Computed properties of Ba2RuCdN (P4/mmm)

This crystal was derived from Ba2RuZnN (P4/mmm) by replacing Zn by Cd.

r2SCAN: meta-GGA DFT (our DFT code), gave the structure
HSE06: hybrid DFT (our DFT code), relaxed for itself
PBEsol: plane-wave DFT (our DFT code), relaxed for itself
SevenNet-0: machine-learned potential, relaxed for itself

Computing times, on virtual CPUs of a shared AMD EPYC server
Method | k-points | One run
r2SCAN (our DFT code) | 7×7×11 | 49 s on 1 CPU
PBEsol (our DFT code) | 7×7×11 | 35 s on 1 CPU
r2SCAN+SOC (our DFT code) | 7×7×11 | 67 s on 1 CPU
HSE06 (our DFT code) | 6×6×9 | 41 s on 4 CPUs
SevenNet-0 | n/a | under 1 s on 1 CPU
One run is the wall time to compute the 5-atom cell from scratch, at fixed geometry with those k-points, plus any analysis of its bands, orbitals and charges, which differs between methods.

HSE06 tends to make a metal's bands too wide and its moments too large, so a GGA is often nearer to measurement. The density of states is a broadened average over interpolated bands, and can be 20% or more from the value at the Fermi level itself.

The crystal is tetragonal (P4/mmm). Its primitive cell in JSON:
{"lattice_angstrom": [[5.8414, 0.0, 0.0], [0.0, 5.8414, 0.0], [0.0, 0.0, 3.8203]], "species": ["N", "Cd", "Ru", "Ba", "Ba"], "fractional": [[0.0, 0.0, 0.5], [0.5, 0.5, 0.0], [0.0, 0.0, 0.0], [0.0, 0.5, 0.5], [0.5, 0.0, 0.5]]}

Property | r2SCAN | HSE06 | PBEsol | SevenNet-0
Formation energy (eV/atom) | −0.378 | −0.285 | −0.337 | −0.292
Volume per atom (Å³) | 26.07 | 26.00 | 24.95 | 28.58
Bulk modulus (GPa) | 58 | 57 | 61 | 48
Density of states at E_F (states/eV per atom) | 0.52 | 0.49 | 0.52 | n/a
Shear modulus (GPa) | 28 | 30 | 29 | 17
Debye temperature from elasticity (K) | 235 | 241 | 236 | 188
Highest phonon at Γ (cm⁻¹) | n/a | 613 | 666 | 470

It has no band gap in r2SCAN, and the states at the Fermi level are mainly Ba d, Ru d and Ba s. It has none in HSE06 either. GAM in the program VASP disagrees on the formation energy, giving −0.009 eV/atom.

At 0 K, PBEsol finds a vibration that is very soft or unstable, though HSE06 finds no imaginary vibration at the zone centre.